Relaxed structures: Ca

Biaxial strain was applied to pure Ca in the (001) plane. Positive strain is tensile. The atoms and the rest of the lattice relaxed, so that the only stress is the imposed one.

Ca (Fm-3m), relaxed in PBE+D3(BJ) (VASP):
{"group": "Fm-3m", "cell": {"a": 5.436}, "sites": [["Ca", "4a", 0, 0, 0]]}

Ca (Fm-3m), -1.5% biaxial strain in the (001) plane, relaxed in PBEsol (our DFT code):
{"group": "I4/mmm", "cell": {"a": 3.799, "c": 5.559}, "sites": [["Ca", "2a", 0, 0, 0]]}

Ca (Fm-3m), -1.5% biaxial strain in the (001) plane, relaxed in PBE+D3(BJ) (VASP):
{"group": "I4/mmm", "cell": {"a": 3.786, "c": 5.542}, "sites": [["Ca", "2a", 0, 0, 0]]}

Ca (Fm-3m), -1.5% biaxial strain in the (001) plane, relaxed in r2SCAN (our DFT code):
{"group": "I4/mmm", "cell": {"a": 3.877, "c": 5.675}, "sites": [["Ca", "2a", 0, 0, 0]]}

Ca (Fm-3m), -3% biaxial strain in the (001) plane, relaxed in PBEsol (our DFT code):
{"group": "I4/mmm", "cell": {"a": 3.741, "c": 5.648}, "sites": [["Ca", "2a", 0, 0, 0]]}

Ca (Fm-3m), -3% biaxial strain in the (001) plane, relaxed in PBE+D3(BJ) (VASP):
{"group": "I4/mmm", "cell": {"a": 3.729, "c": 5.633}, "sites": [["Ca", "2a", 0, 0, 0]]}

Ca (Fm-3m), -3% biaxial strain in the (001) plane, relaxed in r2SCAN (our DFT code):
{"group": "I4/mmm", "cell": {"a": 3.818, "c": 5.767}, "sites": [["Ca", "2a", 0, 0, 0]]}

Ca (Fm-3m), -4.5% biaxial strain in the (001) plane, relaxed in PBEsol (our DFT code):
{"group": "I4/mmm", "cell": {"a": 3.684, "c": 5.729}, "sites": [["Ca", "2a", 0, 0, 0]]}

Ca (Fm-3m), -4.5% biaxial strain in the (001) plane, relaxed in PBE+D3(BJ) (VASP):
{"group": "I4/mmm", "cell": {"a": 3.671, "c": 5.715}, "sites": [["Ca", "2a", 0, 0, 0]]}

Ca (Fm-3m), -4.5% biaxial strain in the (001) plane, relaxed in r2SCAN (our DFT code):
{"group": "I4/mmm", "cell": {"a": 3.759, "c": 5.851}, "sites": [["Ca", "2a", 0, 0, 0]]}

Ca (Fm-3m), -4.5% biaxial strain in the (001) plane, other dimensions held, relaxed in PBEsol (our DFT code):
{"group": "I4/mmm", "cell": {"a": 3.684, "c": 5.455}, "sites": [["Ca", "2a", 0, 0, 0]]}

Ca (Fm-3m), -4.5% biaxial strain in the (001) plane, other dimensions held, relaxed in PBE+D3(BJ) (VASP):
{"group": "I4/mmm", "cell": {"a": 3.671, "c": 5.436}, "sites": [["Ca", "2a", 0, 0, 0]]}

Ca (Fm-3m), -4.5% biaxial strain in the (001) plane, other dimensions held, relaxed in r2SCAN (our DFT code):
{"group": "I4/mmm", "cell": {"a": 3.759, "c": 5.567}, "sites": [["Ca", "2a", 0, 0, 0]]}
